Relaxed structures: Hf2TiPt9

One point defect at a time was put into Hf2TiPt9: Hf vacancy; Pt-on-Hf antisite. The perfect cell has 48 atoms. Its lattice was held, and the atoms relaxed.

A neutral Hf vacancy in Hf2TiPt9 (P4/mmm), 48-atom cell, relaxed in r2SCAN:
{"group": "I4mm", "cell": {"a": 7.96, "c": 23.863}, "sites": [["Hf", "2a", 0, 0, 0.165], ["Hf", "2a", 0, 0, 0.3345], ["Hf", "2a", 0, 0, 0.6665], ["Hf", "4b", 0, 0.5, 0.1684], ["Hf", "4b", 0, 0.5, 0.3343], ["Pt", "8c", 0.2481, 0.2481, 0.8346], ["Pt", "8c", 0.2498, 0.2498, 0.1655], ["Pt", "8c", 0.25, 0.25, 0.9999], ["Pt", "8d", 0, 0.2483, 0.7507], ["Pt", "8d", 0, 0.2491, 0.919], ["Pt", "8d", 0, 0.2492, 0.2503], ["Pt", "8d", 0, 0.2493, 0.4194], ["Pt", "8d", 0, 0.2506, 0.0807], ["Pt", "8d", 0, 0.2506, 0.5806], ["Ti", "2a", 0, 0, 0.5005], ["Ti", "2a", 0, 0, 0.9983], ["Ti", "4b", 0, 0.5, 0.4962]]}

A neutral Hf vacancy in Hf2TiPt9 (P4/mmm), 48-atom cell, relaxed in PBEsol:
{"group": "I4mm", "cell": {"a": 7.919, "c": 23.732}, "sites": [["Hf", "2a", 0, 0, 0.1652], ["Hf", "2a", 0, 0, 0.3345], ["Hf", "2a", 0, 0, 0.6665], ["Hf", "4b", 0, 0.5, 0.1682], ["Hf", "4b", 0, 0.5, 0.3343], ["Pt", "8c", 0.2479, 0.2479, 0.8346], ["Pt", "8c", 0.2499, 0.2499, 0.1655], ["Pt", "8c", 0.2499, 0.2499, 0.9999], ["Pt", "8d", 0, 0.2482, 0.7508], ["Pt", "8d", 0, 0.2488, 0.9189], ["Pt", "8d", 0, 0.2493, 0.2503], ["Pt", "8d", 0, 0.2494, 0.4193], ["Pt", "8d", 0, 0.2505, 0.0807], ["Pt", "8d", 0, 0.2505, 0.5806], ["Ti", "2a", 0, 0, 0.5003], ["Ti", "2a", 0, 0, 0.9983], ["Ti", "4b", 0, 0.5, 0.4965]]}

A neutral Pt-on-Hf antisite in Hf2TiPt9 (P4/mmm), 48-atom cell, relaxed in r2SCAN:
{"group": "I4mm", "cell": {"a": 7.96, "c": 23.863}, "sites": [["Hf", "2a", 0, 0, 0.165], ["Hf", "2a", 0, 0, 0.3343], ["Hf", "2a", 0, 0, 0.6654], ["Hf", "4b", 0, 0.5, 0.1671], ["Hf", "4b", 0, 0.5, 0.3343], ["Pt", "2a", 0, 0, 0.8362], ["Pt", "8c", 0.2497, 0.2497, 0.5001], ["Pt", "8c", 0.2498, 0.2498, 0.3345], ["Pt", "8c", 0.2499, 0.2499, 0.1653], ["Pt", "8d", 0, 0.2491, 0.4192], ["Pt", "8d", 0, 0.2496, 0.25], ["Pt", "8d", 0, 0.2497, 0.0809], ["Pt", "8d", 0, 0.2501, 0.5805], ["Pt", "8d", 0, 0.2508, 0.7494], ["Pt", "8d", 0, 0.2528, 0.9204], ["Ti", "2a", 0, 0, 0.5004], ["Ti", "2a", 0, 0, 0.9997], ["Ti", "4b", 0, 0.5, 0.4972]]}

A neutral Pt-on-Hf antisite in Hf2TiPt9 (P4/mmm), 48-atom cell, relaxed in PBEsol:
{"group": "I4mm", "cell": {"a": 7.919, "c": 23.732}, "sites": [["Hf", "2a", 0, 0, 0.1652], ["Hf", "2a", 0, 0, 0.3343], ["Hf", "2a", 0, 0, 0.6655], ["Hf", "4b", 0, 0.5, 0.1669], ["Hf", "4b", 0, 0.5, 0.3343], ["Pt", "2a", 0, 0, 0.836], ["Pt", "8c", 0.2498, 0.2498, 0.5001], ["Pt", "8c", 0.2499, 0.2499, 0.1653], ["Pt", "8c", 0.2499, 0.2499, 0.8345], ["Pt", "8d", 0, 0.2493, 0.4193], ["Pt", "8d", 0, 0.2497, 0.0809], ["Pt", "8d", 0, 0.2497, 0.2501], ["Pt", "8d", 0, 0.2501, 0.5805], ["Pt", "8d", 0, 0.2506, 0.7495], ["Pt", "8d", 0, 0.2522, 0.9202], ["Ti", "2a", 0, 0, 0.5003], ["Ti", "2a", 0, 0, 0.9996], ["Ti", "4b", 0, 0.5, 0.4976]]}
